Relaxed structures: W2Se3Te

The amount of Sb in W2Se3Te was varied, by putting it in place of one Se atom (site 2 of 3) in cells of 24 and 12 atoms. In each cell the atoms and the lattice relaxed.

Sb substituting for Se (site 2 of 3) in W2Se3Te (P3m1), 8.33% Sb, relaxed in PBE+D3(BJ) (GPAW):
{"group": "P3m1", "cell": {"a": 6.666, "c": 13.072}, "sites": [["Sb", "1a", 0, 0, 0.4069], ["Se", "1b", "1/3", "2/3", 0.6188], ["Se", "1b", "1/3", "2/3", 0.874], ["Se", "3d", 0.0008, 0.5004, 0.3843], ["Se", "3d", 0.3331, 0.1665, 0.874], ["Se", "3d", 0.3338, 0.1669, 0.6193], ["Te", "1a", 0, 0, 0.1138], ["Te", "3d", 0.0006, 0.5003, 0.1118], ["W", "1a", 0, 0, 0.7464], ["W", "1b", "1/3", "2/3", 0.2591], ["W", "3d", 0.0003, 0.5002, 0.7467], ["W", "3d", 0.3337, 0.1669, 0.2576]]}

Sb substituting for Se (site 2 of 3) in W2Se3Te (P3m1), 16.7% Sb, relaxed in PBE+D3(BJ) (GPAW):
12
Lattice="3.3099 0 0 -1.6549 2.8664 0 0 0 26.6697" pbc="T T T"
Te 0 0 1.316
W 1.655 0.955 3.214
Sb 0 0 5.319
Se 1.655 0.955 8.454
W 0 0 10.132
Se 1.655 0.955 11.804
Te 0 0 14.923
W 1.655 0.955 16.836
Se 0 0 18.496
Se 1.655 0.955 21.501
W 0 0 23.175
Se 1.655 0.955 24.848
